Relaxed structures: TiO2

Films of TiO2 with (11-20) faces were cut to different thicknesses. Each has the bulk's composition, and bare surfaces. The in-plane lattice was held at the bulk's, and all atoms relaxed.

The (11-20) surface of TiO2 (P6222), 6.7 Å film, relaxed in PBEsol (Quantum ESPRESSO):
21
Lattice="6.2705 0 0 0 9.887 0 0 0 18.7131" pbc="T T F"
O 5.682 1.076 7.146
O 2.678 8.811 7.146
Ti 4.18 0 7.397
O 3.477 1.32 8.4
O 5.194 3.797 8.384
O 3.167 6.09 8.384
O 4.883 8.567 8.4
Ti 5.64 2.061 8.679
Ti 2.721 7.826 8.679
O 1.045 2.099 9.357
Ti 4.18 4.944 9.357
O 1.045 7.788 9.357
Ti 2.721 2.061 10.034
Ti 5.64 7.826 10.034
O 4.883 1.32 10.313
O 3.167 3.797 10.329
O 5.194 6.09 10.329
O 3.477 8.567 10.313
Ti 4.18 0 11.316
O 2.678 1.076 11.567
O 5.682 8.811 11.567

The (11-20) surface of TiO2 (P6222), 9.5 Å film, relaxed in PBEsol (Quantum ESPRESSO):
30
Lattice="6.2705 0 0 0 9.887 0 0 0 21.5697" pbc="T T F"
O 5.657 0.718 7.316
O 2.703 9.169 7.316
Ti 4.18 0 8.128
O 5.258 3.798 8.059
O 3.102 6.089 8.059
Ti 5.818 2.128 8.484
Ti 2.543 7.759 8.484
Ti 4.18 4.944 9.018
O 4.264 1.463 9.221
O 4.097 8.424 9.221
O 1.046 1.964 9.508
O 1.044 7.923 9.508
O 3.064 3.936 10.01
O 5.296 5.951 10.01
Ti 2.253 2.472 10.785
Ti 6.108 7.415 10.785
O 3.064 1.007 11.56
O 5.296 8.88 11.56
O 1.046 2.979 12.061
O 1.044 6.908 12.061
O 4.264 3.48 12.348
O 4.097 6.407 12.348
Ti 4.18 0 12.552
Ti 5.818 2.815 13.086
Ti 2.543 7.072 13.086
Ti 4.18 4.944 13.442
O 5.258 1.145 13.511
O 3.102 8.742 13.511
O 5.657 4.225 14.253
O 2.703 5.662 14.253
